Relaxed structures: HfTiO4

Films of HfTiO4 with (001) faces were cut to different thicknesses. Each has the bulk's composition, and bare surfaces. Indices refer to the conventional cell of the ordered crystal (P2/c). On the tetragonal axes of the simpler crystal in which Ti and Hf aren't told apart, (001) is of the type {001}. The in-plane lattice was held at the bulk's, and all atoms relaxed.

HfTiO4 (P2/c), relaxed in PBE (VASP):
{"group": "P2/c", "cell": {"a": 5.502, "b": 5.512, "c": 5.799, "beta": 118.09}, "sites": [["Hf", "2e", 0, 0.1301, 0.25], ["O", "4g", 0.2122, 0.1326, 0.6613], ["O", "4g", 0.3046, 0.3842, 0.3461], ["Ti", "2f", 0.5, 0.3792, 0.75]]}

The (001) surface of HfTiO4 (P2/c), 5.1 Å film, relaxed in PBE (VASP):
12
Lattice="5.5017 0 0 0 5.5121 0 0 0 16.5417" pbc="T T F"
O 3.572 2.229 6.484
O 0.653 4.803 6.478
Hf 1.995 0.651 7.009
Ti 4.791 3.425 7.094
O 0.737 2.173 7.493
O 3.535 4.906 7.51
O 1.927 0.606 9.031
O 4.725 3.339 9.049
Ti 0.671 2.087 9.448
Hf 3.467 4.861 9.532
O 4.808 0.709 10.063
O 1.89 3.283 10.058

The (001) surface of HfTiO4 (P2/c), 7.7 Å film, relaxed in PBE (VASP):
18
Lattice="5.5017 0 0 0 5.5121 0 0 0 19.0997" pbc="T T F"
O 3.575 2.186 6.509
O 0.649 4.792 6.507
Hf 2.024 0.67 7.009
Ti 4.816 3.421 7.087
O 0.724 2.148 7.523
O 3.498 4.844 7.466
O 1.97 0.666 9.05
O 4.798 3.348 9.073
Ti 0.663 2.07 9.55
Hf 3.413 4.79 9.55
O 4.857 0.666 10.049
O 2.029 3.348 10.027
O 0.601 2.148 11.577
O 3.329 4.844 11.634
Ti 2.011 3.421 12.013
Hf 4.803 0.67 12.09
O 3.252 2.186 12.59
O 0.676 4.792 12.593

The (001) surface of HfTiO4 (P2/c), 10.2 Å film, relaxed in PBE (VASP):
24
Lattice="5.5017 0 0 0 5.5121 0 0 0 21.6578" pbc="T T F"
O 3.552 2.175 6.511
O 0.623 4.788 6.506
Hf 2.022 0.681 7.005
Ti 4.805 3.434 7.083
O 0.706 2.146 7.519
O 3.463 4.826 7.459
O 1.979 0.693 9.048
O 4.813 3.386 9.07
Ti 0.673 2.093 9.527
Hf 3.409 4.799 9.548
O 4.83 0.725 10.007
O 2.005 3.381 10.04
O 0.686 2.131 11.617
O 3.362 4.788 11.651
Hf 4.784 0.713 12.11
Ti 2.017 3.419 12.13
O 3.379 2.126 12.588
O 0.711 4.82 12.61
O 1.985 3.366 14.139
O 4.73 0.686 14.199
Ti 3.387 2.078 14.575
Hf 0.669 4.831 14.653
O 4.64 3.338 15.146
O 2.068 0.724 15.152
